Relaxed structures: CaZnO2

The crystal structure of CaZnO2 was changed from I41/amd to R-3m or P3m1. The composition was held, and the atoms and the lattice relaxed within each structure's symmetry.

CaZnO2 (I41/amd), unstable to distortion according to a learned potential, relaxed in PBEsol (Quantum ESPRESSO):
{"group": "I4_1/amd", "origin": 2, "cell": {"a": 4.659, "c": 8.605}, "sites": [["Ca", "4b", 0, 0.25, 0.375], ["O", "8e", 0, 0.25, 0.1065], ["Zn", "4a", 0, 0.25, 0.875]]}

CaZnO2 (I41/amd), unstable to distortion according to a learned potential, relaxed in LAK (VASP):
{"group": "I4_1/amd", "origin": 2, "cell": {"a": 4.741, "c": 8.718}, "sites": [["Ca", "4b", 0, 0.25, 0.375], ["O", "8e", 0, 0.25, 0.1059], ["Zn", "4a", 0, 0.25, 0.875]]}

CaZnO2 (R-3m), relaxed in LAK (VASP):
{"group": "R-3m", "cell": {"a": 3.265, "c": 15.552}, "sites": [["Ca", "3a", 0, 0, 0], ["O", "6c", 0, 0, 0.2431], ["Zn", "3b", 0, 0, 0.5]]}

CaZnO2 (P3m1), relaxed in PBEsol (Quantum ESPRESSO):
{"group": "P3m1", "cell": {"a": 3.506, "c": 5.405}, "sites": [["Ca", "1b", "1/3", "2/3", 0.4925], ["O", "1b", "1/3", "2/3", 0.9129], ["O", "1c", "2/3", "1/3", 0.3623], ["Zn", "1c", "2/3", "1/3", 0.0042]]}

CaZnO2 (P3m1), relaxed in LAK (VASP):
{"group": "P3m1", "cell": {"a": 3.554, "c": 5.528}, "sites": [["Ca", "1b", "1/3", "2/3", 0.4943], ["O", "1b", "1/3", "2/3", 0.9113], ["O", "1c", "2/3", "1/3", 0.3603], ["Zn", "1c", "2/3", "1/3", 0.0062]]}
